Magnetic moments of Cr8Mn4Ge3Si (R-3m)

The starting structure is that of Mn4Fe8GeSi3 (R-3m), with Fe replaced by Cr, and the Si on one of its sites replaced by Ge.

Method
VASP relaxed the atoms and the lattice in PBE, with PBE PAW potentials (Si, Cr_pv, Mn_pv, Ge_d), a 520 eV cutoff, Gaussian smearing of 0.1 eV and 7×7×7 k-points along the computed cell's own vectors. The spins are collinear and spin–orbit coupling is left out, so no moment has an orbital part. An atom's moment is the part within a sphere round it, so the atoms' moments needn't add up to the cell's. In a test, such moments on V to Ni lay typically 0.2 to 0.4 μB from measured ordered moments. In a test, a search of spin orders like the one below ended with antiparallel spins for three in four known antiferromagnets, and with parallel ones for seven in eight ferromagnets.

Computing times, on virtual CPUs of a shared server
Method | k-points | Work | Runs | Total CPU time
PBE (VASP) | 7×7×7 | 1 cell of 16 atoms, relaxed | 8 | 28 h
A total includes any relaxation, mostly from another method's geometry, and further runs for band edges, spin states, other properties or references, whose cells and meshes can differ.

The PBE formation energy is against the pure elements, each relaxed by the same method, and has no fitted corrections. In a test on known compounds, such values lay typically 0.05 eV per atom from measured enthalpies, and over 0.18 in one case of ten. It doesn't show whether the crystal is stable against other compounds.

Structure
The crystal is trigonal, R-3m (No. 166, hexagonal axes), with a = 4.157 Å, c = 40.735 Å. These and the sites are of the conventional cell, and the computed one has 16 atoms.

Element | Site | Position | Spin moment in PBE (μB)
Si | 3a | 0, 0, 0 | −0.08
Cr | 6c | 0, 0, 0.0612 | 1.80
Cr | 6c | 0, 0, 0.3132 | 1.76
Cr | 6c | 0, 0, 0.1876 | 1.86
Cr | 6c | 0, 0, 0.4369 | 1.91
Mn | 6c | 0, 0, 0.3733 | −2.70
Mn | 6c | 0, 0, 0.1243 | −2.81
Ge | 6c | 0, 0, 0.2505 | −0.07
Ge | 3b | 0, 0, 1/2 | −0.07

Results
Property | Method and value
Net spin moment of the 16-atom cell | PBE gives 3.80 μB
Formation energy | PBE gives −0.032 eV/atom
Volume | PBE gives 12.70 Å³ per atom

In PBE the state given has antiparallel spins that don't cancel, and no gap or one of under 0.1 eV. Its spins started with sizes of 3 μB on Cr and 4 μB on Mn. The crystal was first relaxed from a start with parallel spins, and two other patterns of signs were then tried at that geometry. The first state is the one given. The nearest other had antiparallel spins that don't cancel, with a net moment of 11.40 μB for this cell, and lay 64 meV per atom of Cr or Mn above it. An order that wasn't tried may lie lower. The relaxation kept the symmetry of the atoms and their starting spins. Any distortions of under 0.02 Å were then averaged out.